Ta3Cr8Al (P3m1)

The starting structure is Materials Project mp-1218061.

Method
VASP relaxed the atoms and the lattice in PBE, with PBE PAW potentials (Al, Cr_pv, Ta_pv), a 520 eV cutoff, Gaussian smearing of 0.1 eV and 6×6×3 k-points along the computed cell's own vectors. The spins are collinear and spin–orbit coupling is left out, so no moment has an orbital part. An atom's moment is the part within a sphere round it, so the atoms' moments needn't add up to the cell's.

Computing times, on virtual CPUs of a shared Intel Xeon server
Method | k-points | Work | Runs | Total CPU time
PBE (VASP) | 6×6×3 | 1 cell of 12 atoms, relaxed | 6 | 5 h
A total includes any relaxation, mostly from another method's geometry, and further runs for band edges, spin states, other properties or references, whose cells and meshes can differ.

The PBE formation energy is against the pure elements, each relaxed by the same method, and has no fitted corrections. In a test on known compounds, such values lay typically 0.05 eV per atom from measured enthalpies, and over 0.18 in one case of ten. It doesn't show whether the crystal is stable against other compounds.

Results
Property | Method and value
Net spin moment of the 12-atom cell | PBE gives 0.00 μB
Formation energy | PBE gives −0.101 eV/atom
Volume | PBE gives 13.61 Å³ per atom

In PBE the state given has no atom with a moment of 0.1 μB or more, and no gap or one of under 0.1 eV. Its spins started with sizes of 3 μB on Cr. The crystal was first relaxed from a start with parallel spins, and two other patterns of signs were then tried at that geometry. Both ended with much the same moments as the first. An order that wasn't tried may lie lower. The relaxation kept the symmetry of the atoms and their starting spins. Any distortions of under 0.02 Å were then averaged out.

Structure
The crystal is trigonal (P3m1). Its 12-atom cell in extended XYZ format, in Å:
12
Lattice="4.8576 0 0 -2.4288 4.2068 0 0 0 7.993" pbc="T T T"
Al 0 2.805 4.506
Cr 2.429 1.402 3.991
Cr 2.429 1.402 7.988
Cr 2.429 2.827 5.981
Cr 3.663 0.69 5.981
Cr 1.195 0.69 5.981
Cr 0 4.174 2.01
Cr 1.186 2.12 2.01
Cr -1.186 2.12 2.01
Ta 0 0 3.527
Ta 0 0 0.485
Ta 0 2.805 7.485

Spin moments in μB, in the same order of atoms:
PBE: 0.00 0.00 0.00 0.00 0.00 0.00 0.00 0.00 0.00 0.00 0.00 0.00